Relaxed structures: Pb3SSe2

Biaxial strain was applied to Pb3SSe2 in the (001) plane. Positive strain is tensile. Indices refer to the conventional cell of the ordered crystal (Immm). On the cubic axes of the simpler crystal in which S and Se aren't told apart, (001) is of the type {110}. The atoms and the rest of the lattice relaxed, so that the only stress is the imposed one.

Pb3SSe2 (Immm), -1.2% biaxial strain in the (001) plane, relaxed in PBE:
{"group": "Immm", "cell": {"a": 4.292, "b": 6.082, "c": 13.16}, "sites": [["Pb", "2c", 0, 0, 0.5], ["Pb", "4i", 0, 0, 0.1603], ["S", "2b", 0, 0.5, 0.5], ["Se", "4j", 0, 0.5, 0.1685]]}

Pb3SSe2 (Immm), +1.2% biaxial strain in the (001) plane, relaxed in PBE:
{"group": "Immm", "cell": {"a": 4.396, "b": 6.23, "c": 12.933}, "sites": [["Pb", "2c", 0, 0, 0.5], ["Pb", "4i", 0, 0, 0.1603], ["S", "2b", 0, 0.5, 0.5], ["Se", "4j", 0, 0.5, 0.1684]]}

Pb3SSe2 (Immm), +2.4% biaxial strain in the (001) plane, relaxed in PBE:
{"group": "Immm", "cell": {"a": 4.448, "b": 6.304, "c": 12.824}, "sites": [["Pb", "2c", 0, 0, 0.5], ["Pb", "4i", 0, 0, 0.1604], ["S", "2b", 0, 0.5, 0.5], ["Se", "4j", 0, 0.5, 0.1684]]}

Pb3SSe2 (Immm), +2.4% biaxial strain in the (001) plane, other dimensions held, relaxed in PBE:
{"group": "Immm", "cell": {"a": 4.448, "b": 6.304, "c": 13.044}, "sites": [["Pb", "2c", 0, 0, 0.5], ["Pb", "4i", 0, 0, 0.1604], ["S", "2b", 0, 0.5, 0.5], ["Se", "4j", 0, 0.5, 0.1682]]}
